Relaxed structures: InGa4Al2N7

One point defect at a time was put into InGa4Al2N7: N vacancy (site 3 of 7); Ga-on-Al antisite (site 1 of 2); Ga vacancy (site 2 of 4). The perfect cell has 42 atoms. Its lattice was held, and the atoms relaxed.

InGa4Al2N7 (Cm), relaxed in r2SCAN (VASP):
{"group": "Cm", "cell": {"a": 5.547, "b": 3.203, "c": 18.533, "beta": 95.73}, "sites": [["Al", "2a", 0.1402, 0, 0.4201], ["Al", "2a", 0.2875, 0, 0.8626], ["Ga", "2a", 0.075, 0.5, 0.7248], ["Ga", "2a", 0.2135, 0.5, 0.1411], ["Ga", "2a", 0.4273, 0, 0.2823], ["Ga", "2a", 0.4999, 0.5, 0.0005], ["In", "2a", 0.3575, 0.5, 0.5717], ["N", "2a", 0.0351, 0, 0.1059], ["N", "2a", 0.1104, 0.5, 0.8311], ["N", "2a", 0.1738, 0, 0.5209], ["N", "2a", 0.2488, 0.5, 0.2467], ["N", "2a", 0.3213, 0, 0.9645], ["N", "2a", 0.3966, 0.5, 0.6893], ["N", "2a", 0.463, 0, 0.3886]]}

InGa4Al2N7 (started in Cm), relaxed in PBEsol (VASP) (doubtful: it relaxed to a cell whose proportions differ from the given one's by over 8%):
{"group": "R3m", "cell": {"a": 3.2, "c": 55.245}, "sites": [["Al", "3a", 0, 0, 0.7125], ["Al", "3a", 0, 0, 0.86], ["Ga", "3a", 0, 0, 0.2863], ["Ga", "3a", 0, 0, 0.4252], ["Ga", "3a", 0, 0, 0.5727], ["Ga", "3a", 0, 0, 0.9998], ["In", "3a", 0, 0, 0.1427], ["N", "3a", 0, 0, 0.1036], ["N", "3a", 0, 0, 0.2512], ["N", "3a", 0, 0, 0.3898], ["N", "3a", 0, 0, 0.5373], ["N", "3a", 0, 0, 0.6784], ["N", "3a", 0, 0, 0.8263], ["N", "3a", 0, 0, 0.9647]]}

A neutral N vacancy (site 3 of 7) in InGa4Al2N7 (Cm), 42-atom cell, spin-polarized, relaxed in r2SCAN (VASP):
41
Lattice="0 5.5474 0 4.8042 2.7737 0 -1.6014 -0.9246 -18.4405" pbc="T T T"
N 0.001 1.848 -16.498
N 3.204 1.85 -16.502
N 1.601 4.624 -16.498
Ga 0 0 -15.831
Ga 1.602 2.774 -15.837
Ga 3.203 5.548 -15.837
N -0.002 -0.001 -13.879
N 1.6 2.773 -13.888
N 3.201 5.547 -13.888
Ga 1.603 0.925 -13.214
Ga -0.002 3.693 -13.214
Ga 3.197 3.699 -13.214
N 1.608 0.929 -11.251
N -0.002 3.686 -11.25
N 3.191 3.703 -11.25
Al -0.002 1.826 -10.653
Al 3.219 1.858 -10.655
Al 1.581 4.632 -10.653
N -0.002 1.779 -8.789
N 3.258 1.881 -8.793
N 1.54 4.656 -8.789
In 1.599 2.772 -7.925
In 3.2 5.546 -7.925
In -0.006 -0.003 -7.652
N 1.608 2.768 -5.749
N 3.201 5.556 -5.749
Ga 1.596 0.921 -5.125
Ga 0.008 3.703 -5.134
Ga 3.211 3.703 -5.134
N 1.592 0.919 -3.153
N 0.002 3.712 -3.158
N 3.216 3.693 -3.158
Al 0.001 1.85 -2.57
Al 3.206 1.851 -2.57
Al 1.603 4.623 -2.57
N 3.203 1.849 -0.686
N 0.002 1.855 -0.686
N 1.607 4.622 -0.686
Ga 0.004 0.002 -0.011
Ga 1.604 2.775 -0.005
Ga 3.205 5.549 -0.005

A neutral N vacancy (site 3 of 7) in InGa4Al2N7 (Cm), 42-atom cell, spin-polarized, relaxed in PBEsol (VASP) (doubtful: it relaxed to a cell whose proportions differ from the given one's by over 8%):
41
Lattice="0 5.542 0 4.7995 2.771 0 -1.5998 -0.9237 -18.4149" pbc="T T T"
N 0 1.846 -16.473
N 3.2 1.848 -16.477
N 1.599 4.619 -16.473
Ga 0 0 -15.81
Ga 1.6 2.771 -15.815
Ga 3.2 5.542 -15.815
N -0.001 0 -13.861
N 1.6 2.771 -13.87
N 3.199 5.542 -13.87
Ga 1.603 0.925 -13.2
Ga 0 3.69 -13.199
Ga 3.195 3.697 -13.199
N 1.609 0.929 -11.241
N -0.001 3.682 -11.241
N 3.189 3.7 -11.241
Al -0.001 1.825 -10.64
Al 3.218 1.858 -10.641
Al 1.58 4.629 -10.64
N -0.001 1.775 -8.771
N 3.26 1.882 -8.773
N 1.537 4.654 -8.771
In 1.599 2.77 -7.911
In 3.199 5.542 -7.911
In -0.002 -0.001 -7.631
N 1.603 2.769 -5.742
N 3.2 5.546 -5.742
Ga 1.597 0.922 -5.124
Ga 0.004 3.699 -5.127
Ga 3.205 3.696 -5.127
N 1.589 0.917 -3.155
N 0.001 3.708 -3.157
N 3.212 3.688 -3.157
Al 0 1.848 -2.568
Al 3.201 1.848 -2.568
Al 1.6 4.618 -2.568
N 3.197 1.846 -0.678
N 0 1.852 -0.678
N 1.604 4.616 -0.678
Ga 0.001 0 -0.009
Ga 1.6 2.771 -0.003
Ga 3.2 5.543 -0.003

A neutral Ga-on-Al antisite (site 1 of 2) in InGa4Al2N7 (Cm), 42-atom cell, relaxed in r2SCAN (VASP):
42
Lattice="0 5.5474 0 4.8042 2.7737 0 -1.6014 -0.9246 -18.4405" pbc="T T T"
Ga 0.001 1.842 -18.421
Ga 3.197 1.853 -18.421
Ga 1.608 4.627 -18.421
N 0.001 1.847 -16.478
N 3.202 1.851 -16.478
N 1.605 4.625 -16.478
Ga 1.602 2.775 -15.829
Ga 0.001 5.547 -15.829
Ga 3.205 5.549 -15.829
N 1.603 2.775 -13.885
N 0.002 5.548 -13.885
N 3.206 5.549 -13.885
Ga 1.604 0.926 -13.231
Ga 0.002 3.7 -13.23
Ga 3.205 3.7 -13.231
N 1.603 0.925 -11.274
N 0.001 3.699 -11.273
N 3.204 3.699 -11.274
Al 0.001 1.85 -10.693
Al 3.204 1.85 -10.693
Al 1.602 4.623 -10.694
N 0 1.849 -8.837
N 3.203 1.849 -8.837
N 1.601 4.623 -8.84
In 1.601 2.775 -7.904
In 0.001 5.547 -7.904
In 3.202 5.547 -7.904
N 1.598 2.776 -5.739
N 0.001 5.543 -5.739
N 3.195 5.543 -5.739
Ga 1.598 0.928 -5.091
Ga -0.008 3.694 -5.092
Ga 3.204 3.694 -5.091
N 1.6 0.974 -3.138
N -0.046 3.672 -3.138
N 3.245 3.672 -3.138
Al -0.002 1.848 -2.536
Al 3.201 1.848 -2.536
Ga 1.599 4.622 -2.538
N 0 1.849 -0.655
N 3.203 1.849 -0.655
N 1.602 4.623 -0.602

A neutral Ga-on-Al antisite (site 1 of 2) in InGa4Al2N7 (Cm), 42-atom cell, relaxed in PBEsol (VASP) (doubtful: it relaxed to a cell whose proportions differ from the given one's by over 8%):
42
Lattice="0 5.542 0 4.7995 2.771 0 -1.5998 -0.9237 -18.4149" pbc="T T T"
Ga 0 1.84 -18.393
Ga 3.194 1.851 -18.393
Ga 1.606 4.622 -18.393
N 0 1.845 -16.453
N 3.198 1.849 -16.453
N 1.602 4.62 -16.453
Ga 1.599 2.772 -15.809
Ga 0 5.541 -15.809
Ga 3.201 5.543 -15.809
N 1.599 2.771 -13.869
N 0 5.542 -13.869
N 3.2 5.542 -13.869
Ga 1.6 0.924 -13.217
Ga 0 3.695 -13.216
Ga 3.2 3.695 -13.217
N 1.6 0.924 -11.265
N 0 3.695 -11.265
N 3.2 3.695 -11.265
Al 0 1.847 -10.681
Al 3.2 1.847 -10.681
Al 1.6 4.618 -10.683
N 0 1.847 -8.82
N 3.2 1.847 -8.82
N 1.6 4.618 -8.823
In 1.6 2.772 -7.888
In 0.001 5.541 -7.888
In 3.199 5.541 -7.888
N 1.6 2.775 -5.728
N 0.004 5.54 -5.728
N 3.196 5.54 -5.728
Ga 1.6 0.928 -5.085
Ga -0.004 3.692 -5.085
Ga 3.203 3.692 -5.085
N 1.6 0.967 -3.136
N -0.037 3.673 -3.136
N 3.237 3.673 -3.136
Al 0 1.847 -2.533
Al 3.2 1.847 -2.533
Ga 1.6 4.618 -2.532
N 0 1.847 -0.646
N 3.2 1.847 -0.646
N 1.6 4.618 -0.599
